Cubic Na4H3I from first principles

This crystal was modelled from NaI (Fm-3m) by replacing 75% of the I by H in an ordered pattern.

The geometry is from PBEsol (VASP, 520 eV cutoff) under symmetry constraints. Single-point runs followed with the hybrid HSE06@PBE (GPAW). Values from the machine-learned potential PET-OMAD-S and MS2 (GPAW) follow a separate relaxation.

Computing times, on virtual CPUs of a shared server
Method | k-points | One run
PBEsol (VASP) | 4×4×4 | not given
MS2 (GPAW) | 4×4×4 | 40 s on 2 CPUs
HSE06@PBE (GPAW) | 2×2×2 | 30 s on 1 CPU
PET-OMAD-S | n/a | under 1 s on 1 CPU
One run is the wall time to compute the 8-atom cell from scratch, at fixed geometry with those k-points, plus any analysis of its bands, orbitals and charges, which differs between methods.

A machine-learned potential finds that this structure, once disturbed, distorts and gains at least 121 meV per atom. Spin-orbit coupling is left out of the properties listed below, though the crystal holds I. The formation energy's elemental references include the I2 molecule.

The crystal is cubic (Pm-3m). Its primitive cell in extended XYZ format, in Å:
8
Lattice="5.6253 0 0 0 5.6253 0 0 0 5.6253" pbc="T T T"
Na 0 0 0
Na 0 2.813 2.813
Na 2.813 0 2.813
Na 2.813 2.813 0
H 2.813 2.813 2.813
H 2.813 0 0
H 0 2.813 0
I 0 0 2.813

Property | Method and value
Band gap (eV) | PBEsol gives 2.85, HSE06@PBE gives 3.87, MS2 gives 3.43
Formation energy (eV/atom) | PBEsol gives −0.300, PET-OMAD-S gives −0.301, MS2 gives −0.357
Volume per atom (Å³) | PBEsol gives 22.25, PET-OMAD-S gives 22.37, MS2 gives 22.30
Bulk modulus (GPa) | PBEsol gives 19, PET-OMAD-S gives 17
Harmonic-mean electron mass (m_e) | PBEsol gives 0.494, MS2 gives 0.516
Harmonic-mean hole mass (m_e) | PBEsol gives 1.29, MS2 gives 1.39
Mean electronic permittivity | PBEsol gives 3.35

In PBEsol the gap is indirect; the valence edge is mainly H s; the conduction edge is mainly Na s.

At 0 K, PBEsol finds it unstable, with imaginary vibration at the zone centre (down to 123i cm⁻¹).